Relaxed structures: ScRu2Ge2

One point defect at a time was put into ScRu2Ge2: Ru-on-Sc antisite; Ge interstitial. The perfect cell has 25 atoms. Its lattice was held, and the atoms relaxed.

A neutral Ru-on-Sc antisite in ScRu2Ge2 (I4/mmm), 25-atom cell, relaxed in r2SCAN:
25
Lattice="-6.2915 -2.0972 4.7833 2.0972 -6.2915 4.7833 -2.0972 6.2915 4.7833" pbc="T T T"
Ru -0.005 -2.141 2.418
Ru -2.089 -0.046 2.398
Ge 0.001 -0.054 3.568
Sc -2.036 -2.096 4.781
Sc -1.98 2.012 4.781
Ge -4.21 -4.164 5.986
Ge 0.029 -4.249 6.04
Ge 0.001 -0.054 5.993
Ge -4.217 -0.026 6.035
Ge -4.209 4.147 6.008
Ru -2.101 -4.229 7.148
Ru -0.005 -2.141 7.143
Ru -4.217 -2.117 7.169
Ru -2.089 -0.046 7.163
Ru -4.198 2.062 7.197
Ru -6.29 -0.002 7.295
Ge -2.12 -6.317 8.31
Ge -2.111 -2.144 8.337
Ge -2.069 2.042 8.304
Ge -6.307 2.127 8.359
Ru -4.232 -7.385 9.564
Sc -4.213 -4.426 9.564
Sc -4.326 -0.098 9.564
Ru -6.29 -0.002 11.833
Ru -4.217 -2.117 11.96

A neutral Ru-on-Sc antisite in ScRu2Ge2 (I4/mmm), 25-atom cell, relaxed in PBEsol:
25
Lattice="-6.2362 -2.0787 4.7982 2.0787 -6.2362 4.7982 -2.0787 6.2362 4.7982" pbc="T T T"
Ru -0.006 -2.118 2.419
Ru -2.068 -0.042 2.397
Ge -0.001 -0.047 3.59
Sc -2.032 -2.092 4.796
Sc -1.985 1.995 4.796
Ge 0.027 -4.206 6.033
Ge -4.172 -4.138 5.99
Ge -4.175 -0.023 6.03
Ge -0.001 -0.047 6.001
Ge -4.175 4.114 6.011
Ru -2.081 -4.191 7.174
Ru -4.184 -2.099 7.182
Ru -0.006 -2.118 7.172
Ru -2.068 -0.042 7.194
Ru -4.159 2.045 7.216
Ru -6.234 -0.007 7.288
Ge -2.096 -6.26 8.36
Ge -2.097 -2.122 8.379
Ge -2.052 2.031 8.357
Ge -6.25 2.099 8.4
Ru -4.186 -7.406 9.594
Sc -4.158 -4.326 9.594
Sc -4.277 -0.08 9.594
Ru -6.234 -0.007 11.9
Ru -4.184 -2.099 12.006

A neutral Ge interstitial in ScRu2Ge2 (I4/mmm), 25-atom cell, relaxed in r2SCAN:
26
Lattice="-6.2915 -2.0972 4.7833 2.0972 -6.2915 4.7833 -2.0972 6.2915 4.7833" pbc="T T T"
Ru -0.004 -2.062 2.33
Ru -2.097 -0.009 2.29
Ge -0.03 -0.029 3.556
Sc -5.724 -2.076 4.783
Sc -2.137 -2.06 4.783
Sc -2.058 2.042 4.783
Ge -4.195 -4.204 5.999
Ge 0.014 -4.031 6.023
Ge -4.165 0.011 6.011
Ge -0.03 -0.029 6.011
Ge -4.209 4.013 6.023
Ru -2.093 -4.248 7.114
Ru -4.199 -2.11 7.161
Ru -0.004 -2.062 7.236
Ru -6.287 -0.006 7.189
Ru -4.191 2.043 7.236
Ru -2.097 -0.009 7.277
Ge -2.067 -6.281 8.339
Ge -2.112 -2.279 8.327
Ge -2.083 2.26 8.327
Ge -6.292 2.088 8.351
Sc -4.195 -4.204 9.567
Sc -4.759 -0.041 9.567
Ge -2.095 -0.009 9.567
Ru -6.287 -0.006 11.945
Ru -4.199 -2.11 11.972

A neutral Ge interstitial in ScRu2Ge2 (I4/mmm), 25-atom cell, relaxed in PBEsol:
26
Lattice="-6.2362 -2.0787 4.7982 2.0787 -6.2362 4.7982 -2.0787 6.2362 4.7982" pbc="T T T"
Ru -0.007 -2.039 2.326
Ru -2.079 -0.009 2.293
Ge -0.036 -0.03 3.578
Sc -2.122 -2.051 4.798
Sc -5.678 -2.048 4.798
Sc -2.035 2.032 4.798
Ge -4.158 -4.166 6.006
Ge 0.022 -3.986 6.031
Ge -4.121 0.011 6.018
Ge -0.036 -0.03 6.018
Ge -4.179 3.968 6.031
Ru -2.072 -4.216 7.124
Ru -4.167 -2.09 7.186
Ru -6.226 -0.007 7.209
Ru -0.007 -2.039 7.27
Ru -2.079 -0.009 7.304
Ru -4.151 2.02 7.271
Ge -2.042 -6.225 8.376
Ge -2.101 -2.269 8.364
Ge -6.236 2.07 8.389
Ge -2.056 2.25 8.364
Sc -4.157 -4.166 9.596
Sc -4.718 -0.048 9.596
Ge -2.08 -0.01 9.596
Ru -4.167 -2.09 12.007
Ru -6.226 -0.007 11.984
